Monoclinic La6CuSe5 from first principles

The starting structure is a calculated one from the Alexandria database (agm006122057).

How was it computed?
We optimised the atoms and lattice with plane-wave r2SCAN in our DFT code, keeping the symmetry. We then ran the hybrid HSE06 (our DFT code) on the result. For comparison we relaxed it with PBEsol (our DFT code).

Computing times, on virtual CPUs of a shared AMD EPYC server
Method | k-points | One run
r2SCAN (our DFT code) | 5×5×5 | 93 s on 2 CPUs
r2SCAN (VASP) | 5×5×5 | not given
PBEsol (our DFT code) | 5×5×5 | 1.7 min on 1 CPU
r2SCAN+D4 (our DFT code) | 5×5×5 | 62 s on 2 CPUs
HSE06 (our DFT code) | 5×5×5 | 1.8 min on 8 CPUs
HSEsol (our DFT code) | 5×5×5 | 2.7 min on 8 CPUs
One run is the wall time to compute the 12-atom cell from scratch, at fixed geometry with those k-points, plus any analysis of its bands, orbitals and charges, which differs between methods.

HSE06 tends to make a metal's bands too wide and its moments too large, so a GGA is often nearer to measurement. The density of states is a broadened average over interpolated bands, and can be 20% or more from the value at the Fermi level itself.

Where are the atoms?
The crystal is monoclinic (C2/m). Its primitive cell in POSCAR format:
La6CuSe5
1.0
3.7464 -6.4799 -0.0003
3.7464 6.4799 -0.0003
-2.5027 0 7.0512
Cu Se La
1 5 6
Direct
0 0 0
0.5 0.5 0.5
0.6658 0.3342 0
0.3342 0.6658 0
0.8297 0.1703 0.5
0.1703 0.8297 0.5
0.2457 0.2457 0.7523
0.7543 0.7543 0.2477
0.0813 0.4096 0.2457
0.9187 0.5904 0.7543
0.5904 0.9187 0.7543
0.4096 0.0813 0.2457

What does the calculation predict?
Formation energy (eV/atom): r2SCAN gives −1.895, PBEsol gives −1.681
Volume per atom (Å³): r2SCAN gives 28.53, PBEsol gives 27.20
Bulk modulus (GPa): PBEsol gives 73
Density of states within 0.4 eV of E_F (states/eV per atom): r2SCAN gives 0.61, HSE06 gives 0.47, PBEsol gives 0.63
Shear modulus (GPa): PBEsol gives 32
Debye temperature from elasticity (K): PBEsol gives 246

It has no band gap in r2SCAN. It has none in HSE06 or HSEsol either.

What is known of its stability?
At 0 K, PBEsol finds no imaginary vibration at the zone centre.